Sc2Ag5Al (R-3m)

Sc2Ag5Al was derived from La2Ag5Al (R-3m; itself made from LaAu2Cd by substitution) by replacing La by Sc.

The geometry is from PBE (VASP, 450 eV cutoff) under symmetry constraints. Values from the machine-learned potential PET-OMat-S follow a separate relaxation.

Computing times, on virtual CPUs of a shared server
Method | k-points | One run
PBE (VASP) | 8×8×8 | 2.8 min on 2 CPUs
PET-OMat-S | n/a | under 1 s on 1 CPU
One run is the wall time to compute the 8-atom cell from scratch, at fixed geometry with those k-points, plus any analysis of its bands, orbitals and charges, which differs between methods.

A machine-learned potential finds that this structure, once disturbed, distorts and gains at least 13 meV per atom. The density of states is a broadened average over interpolated bands, and can be 20% or more from the value at the Fermi level itself.

Property | Method and value
Formation energy (eV/atom) | PBE gives −0.258, PET-OMat-S gives −0.260
Volume per atom (Å³) | PBE gives 18.39, PET-OMat-S gives 18.35
Bulk modulus (GPa) | PET-OMat-S gives 89
Density of states at E_F (states/eV per atom) | PBE gives 0.61

It has no band gap in PBE, and the states at the Fermi level are mainly Sc d and Ag p.

At 0 K, PET-OMat-S finds a vibration that is very soft or unstable.

The crystal is trigonal (R-3m). Its primitive cell in extended XYZ format, in Å:
8
Lattice="2.3507 4.0716 0 -2.3507 4.0716 0 0 -2.7144 7.6842" pbc="T T T"
Al 0 2.714 3.842
Ag 0 0 0
Ag 0 2.714 1.05
Ag 0 2.714 6.634
Ag 0 5.429 4.739
Ag 0 0 2.945
Sc 0 0 5.801
Sc 0 5.429 1.883